C25H23NS (C2)

This crystal was built from C25H23NO (C2) by replacing O by S. The last rVV10 run on this cell left a force of 0.08 eV/Å, so it isn't at rest in the electronic state that this run found.

The geometry is from rVV10 (our DFT code, 420 eV cutoff) under symmetry constraints. Single-point runs followed with the hybrid HSE06+D3(BJ) (VASP).

Computing times, on virtual CPUs of a shared AMD EPYC server
Method | k-points | One run
rVV10 (our DFT code) | 3×3×2 | 78 s on 2 CPUs
r2SCAN+D3(BJ) (VASP) | 3×3×2 | not given
MGGAC (VASP) | 3×3×2 | not given
HSE06+D3(BJ) (VASP) | 2×2×1 | not given
DD-r2SCANH (our DFT code) | 2×2×1 | 56 s on 4 CPUs
One run is the wall time to compute the 100-atom cell from scratch, at fixed geometry with those k-points, plus any analysis of its bands, orbitals and charges, which differs between methods. One run of DD-r2SCANH (our DFT code) leaves out the run for its permittivity.

The formation energy's elemental references include diamond-cubic C and the S8 molecule.

The crystal is monoclinic (C2). Its primitive cell in extended XYZ format, in Å:
100
Lattice="8.9636 -3.4788 0.0199 8.9636 3.4788 0.0199 -8.7906 0 14.8145" pbc="T T T"
H 2.759 0.255 11.592
H 6.377 0.255 3.262
H 5.039 -0.258 10.986
H 4.098 -0.258 3.868
H 5.577 -1.971 9.246
H 3.56 -1.971 5.608
H 3.702 -3.097 8.027
H 5.435 -3.097 6.827
H 8.039 0.111 6.833
H 1.098 0.111 8.021
H 5.643 0.576 7.237
H 3.494 0.576 7.617
H 4.973 1.97 9.222
H 4.163 1.97 5.633
H -2.279 -0.552 10.696
H 11.415 -0.552 4.158
H 10.344 0.193 7.521
H -1.207 0.193 7.333
H 6.863 -0.235 12.808
H 2.274 -0.235 2.046
H 5.754 -1.634 12.752
H 3.383 -1.634 2.103
H -0.391 1.662 9.793
H 9.527 1.662 5.061
H 0.346 2.576 11.143
H 8.791 2.576 3.712
H 7.575 -0.71 10.778
H 1.561 -0.71 4.076
H 1.049 0.368 12.123
H 8.087 0.368 2.731
H -0.243 1.818 13.504
H 9.38 1.818 1.351
H 7.741 0.101 0.119
H 1.396 0.101 14.736
H -2.446 -0.26 13.891
H 11.583 -0.26 0.963
H 16.731 0.347 0.31
H -7.595 0.347 14.544
H 7.238 -2.832 2.68
H 1.898 -2.832 12.175
H 14.221 -0.479 3.708
H -5.085 -0.479 11.146
H 3.797 1.562 2.255
H 5.34 1.562 12.599
H -4.457 1.256 14.665
H 13.593 1.256 0.19
C 2.927 -0.489 10.817
C 6.21 -0.489 4.038
C 4.229 -0.78 10.479
C 4.907 -0.78 4.375
C 4.537 -1.743 9.479
C 4.6 -1.743 5.375
C 3.51 -2.363 8.811
C 5.626 -2.363 6.044
C 7.728 0.707 7.686
C 1.408 0.707 7.169
C 6.401 0.977 7.91
C 2.736 0.977 6.944
C 6.029 1.77 9.032
C 3.107 1.77 5.822
C -1.983 -1.184 9.863
C 11.119 -1.184 4.991
C 0.447 -0.856 10.461
C 8.69 -0.856 4.393
C 10.086 0.875 8.333
C -0.95 0.875 6.521
C 1.818 -1.113 10.152
C 7.318 -1.113 4.703
C 2.145 -2.051 9.091
C 6.991 -2.051 5.763
C 8.744 1.21 8.552
C 0.393 1.21 6.302
C -0.582 -1.42 9.65
C 9.719 -1.42 5.204
C 6.615 -1.199 13.279
C 2.521 -1.199 1.575
C -0.568 2.043 10.808
C 9.704 2.043 4.047
C 0.129 -0.092 11.726
C 9.008 -0.092 3.129
C -1.154 1.32 13.101
C 10.291 1.32 1.753
C -1.387 0.018 13.893
C 10.523 0.018 0.961
C 6.27 -0.977 14.733
C 2.867 -0.977 0.121
C 15.868 -0.169 0.735
C -6.731 -0.169 14.12
C 15.57 0.005 2.088
C -6.433 0.005 12.766
C 14.455 -0.627 2.654
C -5.318 -0.627 12.2
C 4.68 2.043 1.831
C 4.457 2.043 13.023
C 4.98 1.874 0.474
C 4.156 1.874 14.38
N -0.93 0.928 11.694
N 10.067 0.928 3.16
S -0.439 -1.297 13.036
S 9.575 -1.297 1.818

Method | Band gap (eV) | Formation energy (eV/atom) | Volume per atom (Å³) | Harmonic-mean hole mass (m_e)
rVV10 | 1.89 | −0.090 | 9.25 | 4.51
HSE06+D3(BJ) | 2.62 | n/a | n/a | n/a

In rVV10 the gap is indirect; the valence edge is mainly C p; the conduction edge is mainly C p. The hybrid DD-r2SCANH in our DFT code disagrees on the band gap, giving 3.72 eV. The machine-learned potential MACE-MPA-0+D3(BJ) has no result, as it relaxes the crystal to another structure.